Relaxed structures: Sc3InN4

The amount of C in Sc3InN4 was varied, by putting it in place of one N atom (next to 2 In and 4 Sc) in cells of 32, 16 and 8 atoms. In each cell the atoms and the lattice relaxed.

Sc3InN4 (I4/mmm), relaxed in TPSS (VASP):
{"group": "I4/mmm", "cell": {"a": 4.555, "c": 9.143}, "sites": [["In", "2a", 0, 0, 0], ["N", "4c", 0, 0.5, 0], ["N", "4e", 0, 0, 0.2592], ["Sc", "2b", 0, 0, 0.5], ["Sc", "4d", 0, 0.5, 0.25]]}

Sc3InN4 (I4/mmm), relaxed in LDA (CP2K):
{"group": "I4/mmm", "cell": {"a": 4.478, "c": 8.995}, "sites": [["In", "2a", 0, 0, 0], ["N", "4c", 0, 0.5, 0], ["N", "4e", 0, 0, 0.2603], ["Sc", "2b", 0, 0, 0.5], ["Sc", "4d", 0, 0.5, 0.25]]}

C substituting for N (next to 2 In and 4 Sc) in Sc3InN4 (I4/mmm), 6.25% C, spin-polarized, relaxed in r2SCAN (VASP):
{"group": "Fmmm", "cell": {"a": 9.069, "b": 9.11, "c": 18.393}, "sites": [["C", "4a", 0, 0, 0], ["In", "8c", 0, 0.25, 0.25], ["In", "8g", 0.2479, 0, 0], ["N", "4b", 0, 0, 0.5], ["N", "8e", 0.25, 0.25, 0], ["N", "8f", 0.25, 0.25, 0.25], ["N", "8i", 0, 0, 0.2504], ["N", "16m", 0, 0.249, 0.3787], ["N", "16n", 0.2486, 0, 0.3696], ["Sc", "8d", 0.25, 0, 0.25], ["Sc", "8h", 0, 0.2476, 0.5], ["Sc", "8i", 0, 0, 0.1261], ["Sc", "8i", 0, 0, 0.3741], ["Sc", "16j", 0.25, 0.25, 0.1257]]}

C substituting for N (next to 2 In and 4 Sc) in Sc3InN4 (I4/mmm), 6.25% C, spin-polarized, relaxed in PBEsol (VASP):
{"group": "Fmmm", "cell": {"a": 9.009, "b": 9.049, "c": 18.268}, "sites": [["C", "4a", 0, 0, 0], ["In", "8c", 0, 0.25, 0.25], ["In", "8g", 0.2472, 0, 0], ["N", "4b", 0, 0, 0.5], ["N", "8e", 0.25, 0.25, 0], ["N", "8f", 0.25, 0.25, 0.25], ["N", "8i", 0, 0, 0.2503], ["N", "16m", 0, 0.2491, 0.3793], ["N", "16n", 0.2486, 0, 0.3691], ["Sc", "8d", 0.25, 0, 0.25], ["Sc", "8h", 0, 0.2476, 0.5], ["Sc", "8i", 0, 0, 0.1262], ["Sc", "8i", 0, 0, 0.3743], ["Sc", "16j", 0.25, 0.25, 0.1255]]}

C substituting for N (next to 2 In and 4 Sc) in Sc3InN4 (I4/mmm), 12.5% C, spin-polarized, relaxed in r2SCAN (VASP):
16
Lattice="-2.2654 2.2857 4.6171 2.2654 -2.2857 4.6171 4.5328 4.5733 0" pbc="T T T"
N 2.279 2.292 2.217
Sc 2.266 0 2.327
Sc 2.267 4.573 2.316
N 4.521 4.568 2.4
N 2.266 0 4.617
Sc 4.542 0.027 4.617
In -2.243 2.282 4.617
C 0 2.286 4.617
In 2.244 2.29 4.617
N 4.532 2.287 4.617
Sc 4.523 4.547 4.617
N 2.267 4.573 4.617
N 4.521 4.568 6.834
Sc 2.266 0 6.907
Sc 2.267 4.573 6.919
N 2.279 2.292 7.017

C substituting for N (next to 2 In and 4 Sc) in Sc3InN4 (I4/mmm), 12.5% C, spin-polarized, relaxed in PBEsol (VASP):
16
Lattice="-2.2484 2.2691 4.5908 2.2484 -2.2691 4.5908 4.4982 4.5397 0" pbc="T T T"
N 2.262 2.275 2.194
Sc 2.249 0 2.311
Sc 2.249 4.539 2.301
N 4.486 4.534 2.396
N 2.249 0 4.591
Sc 4.505 0.026 4.591
In -2.223 2.266 4.591
C 0 2.269 4.591
In 2.224 2.273 4.591
N 4.498 2.27 4.591
N 2.249 4.539 4.591
Sc 4.491 4.514 4.591
N 4.486 4.534 6.785
Sc 2.249 0 6.871
Sc 2.249 4.539 6.88
N 2.262 2.275 6.987

C substituting for N (next to 2 In and 4 Sc) in Sc3InN4 (I4/mmm), 25% C, relaxed in r2SCAN (VASP):
8
Lattice="0 4.5795 0 4.5224 0 0 2.2612 2.2897 -4.6756" pbc="T T T"
N 4.522 4.579 -2.45
Sc 2.261 4.579 -2.373
Sc 4.522 2.29 -2.303
N 2.261 2.29 -2.225
In 0 0 0
C 2.261 0 0
N 0 2.29 0
Sc 2.261 2.29 0

C substituting for N (next to 2 In and 4 Sc) in Sc3InN4 (I4/mmm), 25% C, relaxed in PBEsol (VASP):
8
Lattice="0 4.5447 0 4.4888 0 0 2.2444 2.2724 -4.6452" pbc="T T T"
Sc 2.244 4.545 -2.359
N 4.489 4.545 -2.445
Sc 4.489 2.272 -2.286
N 2.244 2.272 -2.201
In 0 0 0
C 2.244 0 0
N 0 2.272 0
Sc 2.244 2.272 0

C substituting for N (next to 2 In and 4 Sc) in Sc3InN4 (I4/mmm), 25% C, relaxed in TPSS (VASP):
8
Lattice="0 4.5874 0 4.5325 0 0 2.2663 2.2937 -4.6793" pbc="T T T"
N 4.533 4.587 -2.458
Sc 2.266 4.587 -2.376
Sc 4.533 2.294 -2.303
N 2.266 2.294 -2.222
In 0 0 0
C 2.266 0 0
N 0 2.294 0
Sc 2.266 2.294 0

C substituting for N (next to 2 In and 4 Sc) in Sc3InN4 (I4/mmm), 25% C, relaxed in LDA (CP2K):
8
Lattice="0 4.5045 0 4.4479 0 0 2.224 2.2523 -4.6063" pbc="T T T"
N 4.448 4.505 -2.431
Sc 4.448 2.252 -2.267
Sc 2.224 4.505 -2.339
N 2.224 2.252 -2.176
In 0 0 0
C 2.224 0 0
N 0 2.252 0
Sc 2.224 2.252 0
